Relaxed structures from a DFT study of 3C-SiC (F-43m) with N on 6.25% of the Si sites (3.0×10²¹ cm⁻³); periodic array of neutral dopants, at the undoped r2SCAN lattice

They can include metastable forms, forms that only their symmetry keeps from distorting, and reference structures, such as a clean host or a free molecule. Many lattices were held, and may come from another functional.

A doped cell (Si15C16N, net moment 1 μB), relaxed in r2SCAN on the undoped crystal's lattice:
{"group": "R3m", "cell": {"a": 12.323, "c": 7.546}, "sites": [["C", "3a", 0, 0, 0.7245], ["C", "9b", 0.0843, 0.1685, 0.4165], ["C", "9b", 0.1477, 0.0738, 0.0851], ["C", "9b", 0.1676, 0.3351, 0.0827], ["C", "18c", 0.003, 0.2525, 0.7504], ["N", "3a", 0, 0, 0.0437], ["Si", "9b", 0.0835, 0.167, 0.6662], ["Si", "9b", 0.164, 0.082, 0.3357], ["Si", "9b", 0.1671, 0.3342, 0.3333], ["Si", "18c", 0.0024, 0.2468, 0.9996]]}

A doped cell (Si15C16N), relaxed in r2SCAN on the undoped crystal's lattice:
{"group": "I-43m", "cell": {"a": 8.713}, "sites": [["C", "8c", 0.1173, 0.1173, 0.1173], ["C", "24g", 0.1242, 0.3732, 0.3732], ["N", "2a", 0, 0, 0], ["Si", "6b", 0, 0, 0.5], ["Si", "24g", 0.0028, 0.2476, 0.7524]]}
